Monoclinic YSO from first principles

This crystal was built from YS2 (C2/m) by replacing 50% of the S by Se in an ordered pattern, then replacing Se by O.

Method
The geometry is from HSE06 (our DFT code, 420 eV cutoff) under symmetry constraints. Single-point runs followed with r2SCAN+rVV10 (VASP). Values from r2SCAN (our DFT code) and the machine-learned potential MACE-MPA-0 follow a separate relaxation.

Computing times, on virtual CPUs of a shared AMD EPYC server
Method | k-points | One run
HSE06 (our DFT code) | 7×7×4 | 84 s on 2 CPUs
r2SCAN (our DFT code) | 7×7×4 | 42 s on 1 CPU
r2SCAN+rVV10 (VASP) | 7×7×4 | not given
SCAN+rVV10 (VASP) | 7×7×4 | not given
B1WC (VASP) | 4×4×2 | not given
MACE-MPA-0 | n/a | under 1 s on 1 CPU
One run is the wall time to compute the 6-atom cell from scratch, at fixed geometry with those k-points, plus any analysis of its bands, orbitals and charges, which differs between methods.

The formation energy's elemental references include the S8 molecule.

Structure
The crystal is monoclinic (Cm). Its primitive cell in POSCAR format:
YSO
1.0
4.3477 -1.9878 0.2748
4.3477 1.9878 0.2748
-0.2708 0 6.3496
S O Y
2 2 2
Direct
0.1296 0.1296 0.8582
0.5642 0.5642 0.4132
0.8166 0.8166 0.1274
0.4032 0.4032 0.5673
0.2596 0.2596 0.2498
0.8268 0.8268 0.784

Stability
At 0 K, PBEsol in our DFT code finds no imaginary vibration at the zone centre.

Properties
Band gap (eV): HSE06 gives 3.64, r2SCAN gives 2.76, r2SCAN+rVV10 gives 2.80
Formation energy (eV/atom): HSE06 gives −2.424, r2SCAN gives −2.539, MACE-MPA-0 gives −2.360
Volume per atom (Å³): HSE06 gives 18.34, r2SCAN gives 18.41, MACE-MPA-0 gives 18.52
Bulk modulus (GPa): MACE-MPA-0 gives 90
Harmonic-mean hole mass (m_e): r2SCAN gives 1.30
Shear modulus (GPa): MACE-MPA-0 gives 31
Debye temperature from elasticity (K): MACE-MPA-0 gives 350
Highest TO phonon at Γ (cm⁻¹): MACE-MPA-0 gives 700

In HSE06 the gap is nearly direct.